Computed properties of Nb3V3Fe2 (R3m)

Nb3V3Fe2 was derived from Nb3V3Ru2 (R3m; itself made from V3Ru by substitution) by replacing Ru by Fe.

PBE: plane-wave DFT (Quantum ESPRESSO), gave the structure
PET-OMat-S: machine-learned potential, relaxed for itself
r2SCAN+rVV10: meta-GGA DFT (VASP), relaxed for itself

Computing times, on virtual CPUs of a shared server
Method | k-points | One run
PBE (Quantum ESPRESSO) | 10×10×10 | 5.1 min on 8 CPUs
r2SCAN+rVV10 (VASP) | 10×10×10 | not given
PET-OMat-S | n/a | under 1 s on 1 CPU
One run is the wall time to compute the 8-atom cell from scratch, at fixed geometry with those k-points, plus any analysis of its bands, orbitals and charges, which differs between methods.

The density of states is a broadened average over interpolated bands, and can be 20% or more from the value at the Fermi level itself. The properties listed below are for a state with no moment on Fe.

The crystal is trigonal (R3m). Its primitive cell in fractional coordinates:
a, b, c = 4.316, 4.316, 7.495 Å; α, β, γ = 106.73°, 90°, 60°
V 0.6248 0.7504 0.1256
V 0.2516 0.4967 0.2451
V 0.7481 0.5039 0.7558
Nb 0.8772 0.2456 0.3684
Nb 0.1252 0.7497 0.6245
Nb 0.3728 0.2543 0.8815
Fe 0.9983 0.0035 0.0052
Fe 0.502 0.9959 0.4939

At 0 K, PET-OMat-S finds no imaginary vibration in a supercell of 32 atoms.

Method | Formation energy (eV/atom) | Volume per atom (Å³) | Bulk modulus (GPa) | Density of states at E_F (states/eV per atom)
PBE | −0.035 | 14.25 | n/a | 0.80
PET-OMat-S | −0.014 | 14.36 | 186 | n/a
r2SCAN+rVV10 | 0.075 | 13.97 | n/a | 0.79

It has no band gap in PBE, and the states at the Fermi level are mainly V d and Fe d.